Relaxed structures: YSc2Al2N5

The amount of C in YSc2Al2N5 was varied, by putting it in place of one N atom (site 5 of 5) in cells of 30 and 10 atoms. In each cell the atoms and the lattice relaxed.

C substituting for N (site 5 of 5) in YSc2Al2N5 (R3m), 6.67% C, relaxed in PBE:
30
Lattice="-4.7269 -2.729 0.0004 -4.7269 2.729 -0.0004 0 1.8213 -12.7827" pbc="T T T"
Sc -4.741 -0.899 -12.591
Sc -6.288 1.83 -12.591
Sc -3.151 1.805 -12.591
N -6.302 0.002 -11.267
N -3.151 0.002 -11.267
N -4.727 2.731 -11.267
Al -7.878 0.911 -10.154
Al -4.727 0.911 -10.142
Al -1.575 0.911 -10.142
N -4.728 -0.908 -9.01
N -6.301 1.821 -9.011
N -3.151 1.819 -9.01
Sc -6.304 0.001 -7.699
Sc -3.151 0.001 -7.699
Sc -4.726 2.73 -7.699
N -7.878 0.912 -6.404
N -4.728 0.91 -6.404
N -1.574 0.91 -6.404
Al -4.727 -0.908 -5.255
Al -6.302 1.821 -5.256
Al -3.151 1.82 -5.246
N -6.305 -0.001 -4.154
N -3.151 0.004 -4.154
N -4.724 2.728 -4.154
Y -7.878 0.928 -2.645
Y -4.743 0.901 -2.645
Y -1.56 0.901 -2.645
C -3.151 1.82 -1.153
N -4.727 -0.909 -1.127
N -6.303 1.82 -1.128

C substituting for N (site 5 of 5) in YSc2Al2N5 (R3m), 20% C, relaxed in PBE:
10
Lattice="1.5718 2.7225 0 1.5718 -2.7225 0 -1.5718 -0.9075 -13.0245" pbc="T T T"
Sc 1.572 -0.908 -12.732
N 0 0 -11.425
Al 0 -1.815 -10.289
N 1.572 -0.907 -9.161
Sc 0 0 -7.843
N 0 -1.815 -6.546
Al 1.572 -0.907 -5.397
N 0 0 -4.291
Y 1.572 0.907 -2.789
C 1.572 -0.908 -1.162
